Relaxed structures: Mg3Hf2TaN6

One point defect at a time was put into Mg3Hf2TaN6: Mg vacancy (site 1 of 2); Hf vacancy; O interstitial. The perfect cell has 36 atoms. Its lattice was held, and the atoms relaxed.

A neutral Mg vacancy (site 1 of 2) in Mg3Hf2TaN6 (C2/m), 36-atom cell, relaxed in r2SCAN:
{"group": "P-1", "cell": {"a": 7.018, "b": 8.287, "c": 8.287, "alpha": 110.94, "beta": 94.87, "gamma": 114.9}, "sites": [["Hf", "2i", 0.16, 0.0528, 0.3813], ["Hf", "2i", 0.1602, 0.7255, 0.0542], ["Hf", "2i", 0.1674, 0.3919, 0.7193], ["Mg", "2i", 0.0048, 0.6744, 0.6736], ["Mg", "2i", 0.328, 0.4398, 0.1086], ["Mg", "2i", 0.3302, 0.1103, 0.7789], ["Mg", "2i", 0.3345, 0.7772, 0.4466], ["N", "2i", 0.0777, 0.5245, 0.1905], ["N", "2i", 0.0792, 0.8614, 0.5274], ["N", "2i", 0.0796, 0.204, 0.8499], ["N", "2i", 0.2668, 0.5885, 0.5885], ["N", "2i", 0.2724, 0.2607, 0.2638], ["N", "2i", 0.2763, 0.918, 0.921], ["N", "2i", 0.4115, 0.9773, 0.2972], ["N", "2i", 0.4144, 0.3112, 0.6313], ["N", "2i", 0.4195, 0.6467, 0.9661], ["Ta", "1h", 0.5, 0.5, 0.5], ["Ta", "2i", 0.4825, 0.1614, 0.157]]}

A neutral Mg vacancy (site 1 of 2) in Mg3Hf2TaN6 (C2/m), 36-atom cell, relaxed in PBEsol:
{"group": "P-1", "cell": {"a": 6.998, "b": 8.262, "c": 8.262, "alpha": 110.94, "beta": 94.82, "gamma": 114.95}, "sites": [["Hf", "2i", 0.1603, 0.0529, 0.3817], ["Hf", "2i", 0.1606, 0.7254, 0.0541], ["Hf", "2i", 0.1674, 0.3918, 0.7195], ["Mg", "2i", 0.0045, 0.6741, 0.6734], ["Mg", "2i", 0.3281, 0.44, 0.1084], ["Mg", "2i", 0.33, 0.1104, 0.779], ["Mg", "2i", 0.3344, 0.7775, 0.446], ["N", "2i", 0.0779, 0.5249, 0.1906], ["N", "2i", 0.0791, 0.2032, 0.8502], ["N", "2i", 0.0792, 0.8614, 0.527], ["N", "2i", 0.2667, 0.5887, 0.5886], ["N", "2i", 0.2719, 0.2602, 0.2633], ["N", "2i", 0.2756, 0.9181, 0.9212], ["N", "2i", 0.412, 0.9775, 0.2973], ["N", "2i", 0.4144, 0.3112, 0.6315], ["N", "2i", 0.4189, 0.6463, 0.9662], ["Ta", "1h", 0.5, 0.5, 0.5], ["Ta", "2i", 0.4833, 0.1617, 0.1578]]}

A neutral Hf vacancy in Mg3Hf2TaN6 (C2/m), 36-atom cell, relaxed in r2SCAN:
35
Lattice="-1.4357 3.1317 6.1142 -6.8272 4.6976 -0.0037 -6.8272 -4.6976 -0.0037" pbc="T T T"
Mg -6.893 -1.523 -0.002
Mg -6.892 1.511 0.027
N -11.645 -0.001 0.391
N -4.636 -1.573 0.48
N -4.614 1.575 0.488
Hf -2.521 1.64 0.975
Hf -9.34 3.047 1.022
N -7.23 -3.116 1.64
N -7.242 3.087 1.624
N -7.123 -0.005 1.698
Mg -11.815 1.518 2.012
Mg -5 3.186 1.992
Mg -4.988 -0.007 2.078
N -2.738 0.002 2.53
N -9.57 -1.654 2.624
N -9.563 1.672 2.631
Ta -7.639 -1.488 2.971
Ta -7.605 1.512 2.976
Ta -7.579 4.752 3.106
N -5.499 4.676 3.539
N -5.48 1.59 3.595
N -12.265 3.127 3.608
Mg -10.062 0.005 3.968
Mg -3.243 1.571 4.079
Mg -10.05 3.131 4.19
N -7.871 -0.005 4.432
N -7.852 3.17 4.525
N -7.85 6.214 4.465
Hf -5.685 -0.055 5.146
Hf -12.518 1.635 5.139
Hf -5.74 3.111 5.072
N -10.44 1.433 5.534
N -10.448 4.812 5.552
N -3.627 3.132 5.656
Mg -1.476 3.122 6.085

A neutral Hf vacancy in Mg3Hf2TaN6 (C2/m), 36-atom cell, relaxed in PBEsol:
35
Lattice="-1.4347 3.122 6.0968 -6.8062 4.6831 0.0002 -6.8062 -4.6831 0.0002" pbc="T T T"
Mg -6.872 -1.517 0.005
Mg -6.867 1.515 0.032
N -11.602 0 0.398
N -4.623 -1.566 0.478
N -4.605 1.569 0.487
Hf -2.514 1.633 0.977
Hf -9.311 3.039 1.028
N -7.208 -3.104 1.638
N -7.219 3.095 1.629
N -7.107 -0.003 1.695
Mg -11.772 1.514 2.013
Mg -4.977 3.175 1.99
Mg -4.972 -0.007 2.072
N -2.736 0 2.521
N -9.546 -1.648 2.615
N -9.54 1.665 2.624
Ta -7.607 -1.504 2.973
Ta -7.577 1.494 2.979
Ta -7.552 4.715 3.094
N -5.483 4.662 3.535
N -5.469 1.585 3.584
N -12.237 3.117 3.599
Mg -10.034 0.002 3.965
Mg -3.235 1.565 4.069
Mg -10.026 3.122 4.181
N -7.848 0.001 4.429
N -7.831 3.165 4.512
N -7.828 6.205 4.453
Hf -5.672 -0.052 5.133
Hf -12.488 1.626 5.128
Hf -5.724 3.102 5.063
N -10.416 1.433 5.527
N -10.42 4.794 5.545
N -3.622 3.124 5.64
Mg -1.475 3.118 6.067

A neutral O interstitial in Mg3Hf2TaN6 (C2/m), 36-atom cell, relaxed in r2SCAN:
37
Lattice="-1.4357 3.1317 6.1142 -6.8272 4.6976 -0.0037 -6.8272 -4.6976 -0.0037" pbc="T T T"
Mg -6.844 -1.562 0.026
Mg -6.818 4.686 0.004
N -4.65 -1.577 0.512
N -11.446 0.006 0.46
N -4.631 1.575 0.457
Hf -9.327 -0.009 1.019
Hf -9.293 3.143 0.981
Hf -2.545 1.572 1.058
N -7.247 -3.146 1.642
N -7.176 -0.013 1.598
N -7.174 3.166 1.557
Mg -11.939 1.567 1.944
Mg -5.045 0.001 2.039
Mg -5.045 3.131 2.017
N -9.3 1.604 2.33
N -9.666 -1.532 2.587
N -2.821 -0.045 2.551
Ta -7.524 1.559 3.004
Ta -7.553 -1.552 3.099
Ta -7.551 4.689 3.079
N -5.692 -1.368 3.578
O -11.047 1.546 3.633
N -5.446 1.571 3.588
N -5.698 4.484 3.58
Mg -10.013 -0.022 4.139
Mg -3.26 1.572 4.08
Mg -10.005 3.135 4.087
N -7.913 0.038 4.532
N -7.916 3.093 4.537
N -7.871 6.265 4.513
Hf -12.48 1.562 5.005
Hf -5.768 0.017 5.109
Hf -5.8 3.115 5.114
N -3.634 3.151 5.644
N -10.462 4.698 5.591
N -10.381 1.542 5.891
Mg -8.249 4.71 6.101

A neutral O interstitial in Mg3Hf2TaN6 (C2/m), 36-atom cell, relaxed in PBEsol:
37
Lattice="-1.4347 3.122 6.0968 -6.8062 4.6831 0.0002 -6.8062 -4.6831 0.0002" pbc="T T T"
Mg -6.819 -1.558 0.028
Mg -6.8 4.673 0.007
N -4.636 -1.57 0.511
N -11.416 0.003 0.463
N -4.621 1.571 0.46
Hf -9.299 -0.009 1.022
Hf -9.27 3.132 0.986
Hf -2.538 1.567 1.055
N -7.225 -3.134 1.64
N -7.157 -0.013 1.602
N -7.154 3.154 1.567
Mg -11.902 1.559 1.938
Mg -5.026 0.004 2.033
Mg -5.025 3.119 2.014
N -9.293 1.596 2.336
N -2.813 -0.041 2.546
N -9.635 -1.531 2.584
Ta -7.503 1.556 3.005
Ta -7.531 -1.548 3.089
Ta -7.531 4.674 3.073
N -5.662 -1.367 3.569
O -11.015 1.543 3.628
N -5.431 1.566 3.578
N -5.667 4.474 3.571
Mg -9.99 -0.03 4.131
Mg -3.249 1.567 4.072
Mg -9.985 3.136 4.086
N -7.889 0.037 4.518
N -7.893 3.085 4.523
N -7.848 6.245 4.502
Hf -12.453 1.557 5.004
Hf -5.752 0.016 5.093
Hf -5.781 3.107 5.101
N -3.624 3.139 5.63
N -10.429 4.686 5.585
N -10.353 1.538 5.872
Mg -8.229 4.693 6.091
